Relaxed structures: CoSi

In CoSi, one Si atom in 16 was replaced by Mn, Cu or Au. All runs used one cell of 32 atoms, in which the atoms and the lattice relaxed.

Mn substituting for Si in CoSi (P213), 1 in 16, spin-polarized, relaxed in r2SCAN:
{"group": "R3", "cell": {"a": 12.403, "c": 7.705}, "sites": [["Co", "3a", 0, 0, 0.904], ["Co", "9b", 0.0469, 0.7012, 0.7012], ["Co", "9b", 0.051, 0.2081, 0.7114], ["Co", "9b", 0.1367, 0.0148, 0.3569], ["Co", "9b", 0.156, 0.4527, 0.6978], ["Co", "9b", 0.167, 0.3349, 0.2291], ["Mn", "3a", 0, 0, 0.593], ["Si", "9b", 0.0219, 0.8836, 0.1368], ["Si", "9b", 0.0228, 0.3866, 0.1362], ["Si", "9b", 0.0312, 0.8164, 0.4708], ["Si", "9b", 0.165, 0.8302, 0.9287], ["Si", "9b", 0.1888, 0.7191, 0.4655]]}

Mn substituting for Si in CoSi (P213), 1 in 16, spin-polarized, relaxed in PBEsol (doubtful):
{"group": "R3", "cell": {"a": 12.38, "c": 7.673}, "sites": [["Co", "3a", 0, 0, 0.9104], ["Co", "9b", 0.0462, 0.7004, 0.7014], ["Co", "9b", 0.0507, 0.2058, 0.7043], ["Co", "9b", 0.1351, 0.0158, 0.3602], ["Co", "9b", 0.1533, 0.4506, 0.7], ["Co", "9b", 0.166, 0.3335, 0.2289], ["Mn", "3a", 0, 0, 0.5961], ["Si", "9b", 0.0214, 0.3861, 0.1358], ["Si", "9b", 0.0218, 0.8849, 0.1357], ["Si", "9b", 0.031, 0.8161, 0.4718], ["Si", "9b", 0.1658, 0.8318, 0.9271], ["Si", "9b", 0.1907, 0.7185, 0.466]]}

Mn substituting for Si in CoSi (P213), 1 in 16, spin-polarized, relaxed in r2SCAN+rVV10:
{"group": "R3", "cell": {"a": 12.379, "c": 7.689}, "sites": [["Co", "3a", 0, 0, 0.9039], ["Co", "9b", 0.047, 0.7011, 0.701], ["Co", "9b", 0.051, 0.2079, 0.7113], ["Co", "9b", 0.1367, 0.0149, 0.3569], ["Co", "9b", 0.1559, 0.4526, 0.6977], ["Co", "9b", 0.167, 0.3349, 0.2293], ["Mn", "3a", 0, 0, 0.593], ["Si", "9b", 0.0219, 0.8836, 0.1368], ["Si", "9b", 0.0227, 0.3866, 0.1362], ["Si", "9b", 0.0313, 0.8164, 0.4708], ["Si", "9b", 0.165, 0.8303, 0.9288], ["Si", "9b", 0.1888, 0.719, 0.4655]]}

Cu substituting for Si in CoSi (P213), 1 in 16, spin-polarized, relaxed in r2SCAN:
{"group": "R3", "cell": {"a": 12.393, "c": 7.671}, "sites": [["Co", "3a", 0, 0, 0.9051], ["Co", "9b", 0.0455, 0.7016, 0.7027], ["Co", "9b", 0.0502, 0.2094, 0.7101], ["Co", "9b", 0.1372, 0.0152, 0.3574], ["Co", "9b", 0.1556, 0.4521, 0.6987], ["Co", "9b", 0.1665, 0.8328, 0.2275], ["Cu", "3a", 0, 0, 0.5929], ["Si", "9b", 0.0215, 0.885, 0.1372], ["Si", "9b", 0.0237, 0.3878, 0.1361], ["Si", "9b", 0.0304, 0.8185, 0.4723], ["Si", "9b", 0.1654, 0.8306, 0.9282], ["Si", "9b", 0.1911, 0.7181, 0.4639]]}

Cu substituting for Si in CoSi (P213), 1 in 16, spin-polarized, relaxed in PBEsol (doubtful):
{"group": "R3", "cell": {"a": 12.388, "c": 7.659}, "sites": [["Co", "3a", 0, 0, 0.9068], ["Co", "9b", 0.045, 0.701, 0.7031], ["Co", "9b", 0.0497, 0.2083, 0.7075], ["Co", "9b", 0.1369, 0.015, 0.3581], ["Co", "9b", 0.1546, 0.4522, 0.6996], ["Co", "9b", 0.1666, 0.3338, 0.2276], ["Cu", "3a", 0, 0, 0.5931], ["Si", "9b", 0.0215, 0.8851, 0.1361], ["Si", "9b", 0.0228, 0.387, 0.1366], ["Si", "9b", 0.0307, 0.818, 0.4729], ["Si", "9b", 0.1654, 0.8311, 0.9271], ["Si", "9b", 0.1918, 0.7179, 0.4647]]}

Cu substituting for Si in CoSi (P213), 1 in 16, spin-polarized, relaxed in r2SCAN+rVV10:
{"group": "R3", "cell": {"a": 12.369, "c": 7.655}, "sites": [["Co", "3a", 0, 0, 0.905], ["Co", "9b", 0.0457, 0.7015, 0.7025], ["Co", "9b", 0.0502, 0.2092, 0.7099], ["Co", "9b", 0.1372, 0.0153, 0.3575], ["Co", "9b", 0.1554, 0.452, 0.6987], ["Co", "9b", 0.1665, 0.8328, 0.2278], ["Cu", "3a", 0, 0, 0.5929], ["Si", "9b", 0.0214, 0.885, 0.1371], ["Si", "9b", 0.0236, 0.3877, 0.1361], ["Si", "9b", 0.0305, 0.8185, 0.4722], ["Si", "9b", 0.1654, 0.8306, 0.9283], ["Si", "9b", 0.191, 0.718, 0.464]]}

Au substituting for Si in CoSi (P213), 1 in 16, spin-polarized, relaxed in r2SCAN:
{"group": "R3", "cell": {"a": 12.448, "c": 7.766}, "sites": [["Au", "3a", 0, 0, 0.5908], ["Co", "3a", 0, 0, 0.9148], ["Co", "9b", 0.0469, 0.7038, 0.7017], ["Co", "9b", 0.05, 0.213, 0.7144], ["Co", "9b", 0.1412, 0.0157, 0.3491], ["Co", "9b", 0.1548, 0.4518, 0.6996], ["Co", "9b", 0.166, 0.8314, 0.2265], ["Si", "9b", 0.0214, 0.8842, 0.136], ["Si", "9b", 0.0249, 0.388, 0.1384], ["Si", "9b", 0.032, 0.8167, 0.4679], ["Si", "9b", 0.1643, 0.83, 0.9288], ["Si", "9b", 0.1899, 0.7192, 0.4691]]}

Au substituting for Si in CoSi (P213), 1 in 16, spin-polarized, relaxed in PBEsol (doubtful):
{"group": "R3", "cell": {"a": 12.433, "c": 7.755}, "sites": [["Au", "3a", 0, 0, 0.5895], ["Co", "3a", 0, 0, 0.9155], ["Co", "9b", 0.0458, 0.7026, 0.7027], ["Co", "9b", 0.0503, 0.2121, 0.7116], ["Co", "9b", 0.1413, 0.016, 0.3495], ["Co", "9b", 0.1542, 0.4518, 0.6995], ["Co", "9b", 0.1669, 0.8321, 0.2275], ["Si", "9b", 0.0218, 0.8844, 0.1354], ["Si", "9b", 0.0236, 0.3872, 0.1387], ["Si", "9b", 0.0323, 0.8165, 0.4694], ["Si", "9b", 0.1645, 0.8309, 0.9279], ["Si", "9b", 0.191, 0.7194, 0.4694]]}

Au substituting for Si in CoSi (P213), 1 in 16, spin-polarized, relaxed in r2SCAN+rVV10:
{"group": "R3", "cell": {"a": 12.423, "c": 7.749}, "sites": [["Au", "3a", 0, 0, 0.5908], ["Co", "3a", 0, 0, 0.9146], ["Co", "9b", 0.0471, 0.7038, 0.7015], ["Co", "9b", 0.0501, 0.2128, 0.7141], ["Co", "9b", 0.1412, 0.0158, 0.3492], ["Co", "9b", 0.1547, 0.4519, 0.6995], ["Co", "9b", 0.1662, 0.8315, 0.227], ["Si", "9b", 0.0214, 0.8841, 0.136], ["Si", "9b", 0.0248, 0.3879, 0.1383], ["Si", "9b", 0.032, 0.8166, 0.468], ["Si", "9b", 0.1641, 0.83, 0.9289], ["Si", "9b", 0.1897, 0.7192, 0.469]]}
